Computed properties of Ge2Sc2Te5 (Cm)

This crystal was derived from Ge2Bi2Te5 (Cm; itself made from Ge2Sb2Te5 by substitution) by replacing Bi by Sc.

Structure relaxed by PBE in a DFT program. Also run on that structure: the hybrid B3LYP and r2SCAN. Relaxed separately: the machine-learned potential MACE-MPA-0.

Computing times, on virtual CPUs of a shared Intel Xeon (Granite Rapids) server
Method | k-points | One run
PBE | 5×5×4 | 4.2 min on 1 CPU
r2SCAN | 5×5×4 | 4.2 min on 1 CPU
B3LYP | 3×3×2 | 7.7 min on 1 CPU
MACE-MPA-0 | n/a | under 1 s on 1 CPU
One run is the wall time to compute the 9-atom cell from scratch, at fixed geometry with those k-points, plus any analysis of its bands, orbitals and charges, which differs between methods.

The B3LYP k-mesh misses a band edge, which was reached by a step of 0.38 eV along the PBE bands. Spin-orbit coupling is left out of the properties listed below, though the crystal holds Te.

The crystal is monoclinic, Cm (No. 8), with a = 13.313 Å, b = 5.942 Å, c = 9.423 Å, β = 134.6°. Its sites are Ge 2a (0.4919, 0, 0.011), 2a (0.2836, 0, 0.197); Te 2a (0.3953, 0, 0.593), 2a (0.1974, 0, 0.789), 2a (0.9994, 0, 0.997), 2a (0.8099, 0, 0.209), 2a (0.6080, 0, 0.400); Sc 2a (0.1058, 0, 0.409), 2a (0.9086, 0, 0.595). Sc has 6 Te at 2.87 to 3.07 Å; Ge has 6 Te at 2.80 to 3.27 Å.

At 0 K, MACE-MPA-0 finds a vibration that is very soft or unstable.

Property | Method and value
Band gap (eV) | PBE gives 0.71, B3LYP gives 1.79, r2SCAN gives 0.89
Formation energy (eV/atom) | PBE gives −0.681, MACE-MPA-0 gives −0.685
Volume per atom (Å³) | PBE gives 29.50, MACE-MPA-0 gives 29.77
Bulk modulus (GPa) | MACE-MPA-0 gives 30
Harmonic-mean hole mass (m_e) | r2SCAN gives 0.26

In PBE the gap is indirect; the valence edge is mainly Te p; the conduction edge is mainly Sc d.